Relaxed structures: GeSi7C8

In GeSi7C8, every Ge atom was replaced by Zr or Nb. Each began in the structure of GeSi7C8, and the atoms and the lattice relaxed within its symmetry.

ZrSi7C8 (P3m1), held on the lattice of GeSi7C8, relaxed in PBE (VASP):
{"group": "P3m1", "cell": {"a": 3.114, "c": 20.392}, "sites": [["C", "1a", 0, 0, 0.0068], ["C", "1a", 0, 0, 0.2482], ["C", "1a", 0, 0, 0.4894], ["C", "1a", 0, 0, 0.7667], ["C", "1b", "1/3", "2/3", 0.1272], ["C", "1b", "1/3", "2/3", 0.6091], ["C", "1c", "2/3", "1/3", 0.3685], ["C", "1c", "2/3", "1/3", 0.8858], ["Si", "1a", 0, 0, 0.0985], ["Si", "1a", 0, 0, 0.3399], ["Si", "1a", 0, 0, 0.5815], ["Si", "1a", 0, 0, 0.8569], ["Si", "1b", "1/3", "2/3", 0.219], ["Si", "1c", "2/3", "1/3", 0.4604], ["Si", "1c", "2/3", "1/3", 0.9776], ["Zr", "1b", "1/3", "2/3", 0.7168]]}
